Relaxed structures: KSeO4

In KSeO4, every K atom was replaced by Na or Rb. Each began in the structure of KSeO4, and the atoms and the lattice relaxed within its symmetry.

KSeO4 (P-1), relaxed in mBEEF (VASP):
{"group": "P-1", "cell": {"a": 5.273, "b": 6.078, "c": 7.098, "alpha": 104.89, "beta": 104.12, "gamma": 92.41}, "sites": [["K", "2i", 0.0817, 0.3056, 0.2202], ["O", "2i", 0.2345, 0.3733, 0.626], ["O", "2i", 0.2395, 0.0926, 0.8755], ["O", "2i", 0.3071, 0.6614, 0.116], ["O", "2i", 0.4419, 0.9604, 0.5727], ["Se", "2i", 0.399, 0.2194, 0.7581]]}

NaSeO4 (P-1), relaxed in PBEsol (GPAW):
{"group": "P-1", "cell": {"a": 5.042, "b": 5.814, "c": 6.304, "alpha": 102.58, "beta": 103.25, "gamma": 97.06}, "sites": [["Na", "2i", 0.0332, 0.3128, 0.2083], ["O", "2i", 0.2072, 0.3731, 0.603], ["O", "2i", 0.2193, 0.0923, 0.9099], ["O", "2i", 0.3004, 0.6229, 0.1032], ["O", "2i", 0.4308, 0.9585, 0.5783], ["Se", "2i", 0.3847, 0.2305, 0.7658]]}

NaSeO4 (P-1), relaxed in r2SCAN (VASP):
{"group": "P-1", "cell": {"a": 5.006, "b": 5.764, "c": 6.266, "alpha": 102.32, "beta": 103.55, "gamma": 97.07}, "sites": [["Na", "2i", 0.033, 0.3132, 0.2066], ["O", "2i", 0.204, 0.3706, 0.601], ["O", "2i", 0.2185, 0.091, 0.9103], ["O", "2i", 0.3006, 0.6247, 0.1048], ["O", "2i", 0.4293, 0.9563, 0.5789], ["Se", "2i", 0.3836, 0.2281, 0.7647]]}

RbSeO4 (P-1), relaxed in PBEsol (GPAW):
{"group": "P-1", "cell": {"a": 5.437, "b": 6.083, "c": 7.415, "alpha": 107.26, "beta": 104.78, "gamma": 90.72}, "sites": [["O", "2i", 0.2368, 0.0938, 0.8574], ["O", "2i", 0.2611, 0.3933, 0.6398], ["O", "2i", 0.3035, 0.6758, 0.1111], ["O", "2i", 0.4377, 0.9592, 0.5624], ["Rb", "2i", 0.1082, 0.3048, 0.2253], ["Se", "2i", 0.405, 0.2219, 0.7579]]}

RbSeO4 (P-1), relaxed in mBEEF (VASP):
{"group": "P-1", "cell": {"a": 5.445, "b": 6.083, "c": 7.505, "alpha": 106.66, "beta": 105.06, "gamma": 90.51}, "sites": [["O", "2i", 0.2354, 0.0929, 0.8504], ["O", "2i", 0.2687, 0.3952, 0.6429], ["O", "2i", 0.3034, 0.6916, 0.1176], ["O", "2i", 0.4317, 0.9597, 0.5604], ["Rb", "2i", 0.1132, 0.3041, 0.2256], ["Se", "2i", 0.4062, 0.2172, 0.754]]}

RbSeO4 (P-1), held on the lattice of KSeO4, relaxed in PBEsol (GPAW):
{"group": "P-1", "cell": {"a": 5.299, "b": 6.088, "c": 7.002, "alpha": 105.6, "beta": 103.64, "gamma": 93.07}, "sites": [["O", "2i", 0.2419, 0.0888, 0.8806], ["O", "2i", 0.2669, 0.3919, 0.6483], ["O", "2i", 0.2866, 0.676, 0.1038], ["O", "2i", 0.4326, 0.9595, 0.5664], ["Rb", "2i", 0.1066, 0.3099, 0.2354], ["Se", "2i", 0.4123, 0.2197, 0.7695]]}

RbSeO4 (P-1), held on the lattice of KSeO4, relaxed in r2SCAN (VASP):
{"group": "P-1", "cell": {"a": 5.245, "b": 5.959, "c": 7.126, "alpha": 106.72, "beta": 105.36, "gamma": 91.76}, "sites": [["O", "2i", 0.2234, 0.0828, 0.8605], ["O", "2i", 0.2679, 0.4031, 0.6523], ["O", "2i", 0.2905, 0.6902, 0.1002], ["O", "2i", 0.4199, 0.9561, 0.5562], ["Rb", "2i", 0.1365, 0.3126, 0.2364], ["Se", "2i", 0.4038, 0.2168, 0.7648]]}

RbSeO4 (P-1), held on the lattice of KSeO4, relaxed in mBEEF (VASP):
{"group": "P-1", "cell": {"a": 5.273, "b": 6.084, "c": 7.093, "alpha": 104.86, "beta": 104.06, "gamma": 92.46}, "sites": [["O", "2i", 0.2409, 0.0906, 0.8731], ["O", "2i", 0.2759, 0.3981, 0.6527], ["O", "2i", 0.2829, 0.6942, 0.1128], ["O", "2i", 0.4237, 0.9615, 0.5633], ["Rb", "2i", 0.1152, 0.307, 0.2363], ["Se", "2i", 0.4145, 0.2166, 0.7652]]}
